Relaxed structures: ZrTa5C6

Biaxial strain was applied to ZrTa5C6 in the (001) plane. Positive strain is tensile. Indices refer to the conventional cell of the ordered crystal (P2/m). On the cubic axes of the simpler crystal in which Zr and Ta aren't told apart, (001) is of the type {111}. The atoms and the rest of the lattice relaxed, so that the only stress is the imposed one.

ZrTa5C6 (P2/m), -1% biaxial strain in the (001) plane, relaxed in PBEsol (VASP):
{"group": "P2/m", "cell": {"a": 5.425, "b": 3.135, "c": 7.812, "beta": 90.01}, "sites": [["C", "1c", 0, 0, 0.5], ["C", "1h", 0.5, 0.5, 0.5], ["C", "2m", 0.3271, 0, 0.1739], ["C", "2n", 0.1607, 0.5, 0.8299], ["Ta", "1a", 0, 0, 0], ["Ta", "2m", 0.3329, 0, 0.6658], ["Ta", "2n", 0.1658, 0.5, 0.337], ["Zr", "1e", 0.5, 0.5, 0]]}

ZrTa5C6 (P2/m), -2% biaxial strain in the (001) plane, relaxed in PBEsol (VASP):
{"group": "P2/m", "cell": {"a": 5.37, "b": 3.103, "c": 7.867, "beta": 90.02}, "sites": [["C", "1c", 0, 0, 0.5], ["C", "1h", 0.5, 0.5, 0.5], ["C", "2m", 0.3274, 0, 0.826], ["C", "2n", 0.161, 0.5, 0.1701], ["Ta", "1a", 0, 0, 0], ["Ta", "2m", 0.333, 0, 0.3339], ["Ta", "2n", 0.166, 0.5, 0.6631], ["Zr", "1e", 0.5, 0.5, 0]]}

ZrTa5C6 (P2/m), -3% biaxial strain in the (001) plane, relaxed in PBEsol (VASP):
{"group": "P2/m", "cell": {"a": 5.316, "b": 3.071, "c": 7.924, "beta": 90.05}, "sites": [["C", "1c", 0, 0, 0.5], ["C", "1h", 0.5, 0.5, 0.5], ["C", "2m", 0.3275, 0, 0.826], ["C", "2n", 0.1612, 0.5, 0.1701], ["Ta", "1a", 0, 0, 0], ["Ta", "2m", 0.3331, 0, 0.3337], ["Ta", "2n", 0.166, 0.5, 0.6633], ["Zr", "1e", 0.5, 0.5, 0]]}

ZrTa5C6 (P2/m), -3% biaxial strain in the (001) plane, other dimensions held, relaxed in PBEsol (VASP):
{"group": "P2/m", "cell": {"a": 5.316, "b": 3.071, "c": 7.756, "beta": 90.05}, "sites": [["C", "1c", 0, 0, 0.5], ["C", "1h", 0.5, 0.5, 0.5], ["C", "2m", 0.3275, 0, 0.1736], ["C", "2n", 0.1612, 0.5, 0.8301], ["Ta", "1a", 0, 0, 0], ["Ta", "2m", 0.3331, 0, 0.6662], ["Ta", "2n", 0.166, 0.5, 0.3369], ["Zr", "1e", 0.5, 0.5, 0]]}
